Relaxed structures: Gd2Sn2O7

Biaxial strain was applied to Gd2Sn2O7 in the (001) plane. Positive strain is tensile. Indices refer to the conventional cell of the ordered crystal (Fd-3m). The atoms and the rest of the lattice relaxed, so that the only stress is the imposed one.

Gd2Sn2O7 (Fd-3m), spin-polarized, relaxed in PBE (VASP):
{"group": "Fd-3m", "origin": 2, "cell": {"a": 10.583}, "sites": [["Gd", "16c", 0, 0, 0], ["O", "8a", 0.125, 0.125, 0.125], ["O", "48f", 0.0871, 0.375, 0.875], ["Sn", "16d", 0, 0, 0.5]]}

Gd2Sn2O7 (Fd-3m), -1.5% biaxial strain in the (001) plane, spin-polarized, relaxed in PBE (VASP):
{"group": "I4_1/amd", "origin": 2, "cell": {"a": 7.371, "c": 10.696}, "sites": [["Gd", "8d", 0, 0, 0.5], ["O", "4b", 0, 0.25, 0.375], ["O", "8e", 0, 0.25, 0.0876], ["O", "16g", 0.2124, 0.0376, 0.875], ["Sn", "8c", 0, 0, 0]]}

Gd2Sn2O7 (Fd-3m), -3% biaxial strain in the (001) plane, spin-polarized, relaxed in PBE (VASP):
{"group": "I4_1/amd", "origin": 2, "cell": {"a": 7.259, "c": 10.814}, "sites": [["Gd", "8d", 0, 0, 0.5], ["O", "4b", 0, 0.25, 0.375], ["O", "8e", 0, 0.25, 0.0881], ["O", "16g", 0.2125, 0.0375, 0.875], ["Sn", "8c", 0, 0, 0]]}

Gd2Sn2O7 (Fd-3m), -4.5% biaxial strain in the (001) plane, spin-polarized, relaxed in PBE (VASP):
{"group": "I4_1/amd", "origin": 2, "cell": {"a": 7.146, "c": 10.937}, "sites": [["Gd", "8d", 0, 0, 0.5], ["O", "4b", 0, 0.25, 0.375], ["O", "8e", 0, 0.25, 0.0887], ["O", "16g", 0.2125, 0.0375, 0.875], ["Sn", "8c", 0, 0, 0]]}

Gd2Sn2O7 (Fd-3m), -4.5% biaxial strain in the (001) plane, other dimensions held, spin-polarized, relaxed in PBE (VASP):
{"group": "I4_1/amd", "origin": 2, "cell": {"a": 7.146, "c": 10.583}, "sites": [["Gd", "8d", 0, 0, 0.5], ["O", "4b", 0, 0.25, 0.375], ["O", "8e", 0, 0.25, 0.0896], ["O", "16g", 0.2134, 0.0366, 0.875], ["Sn", "8c", 0, 0, 0]]}
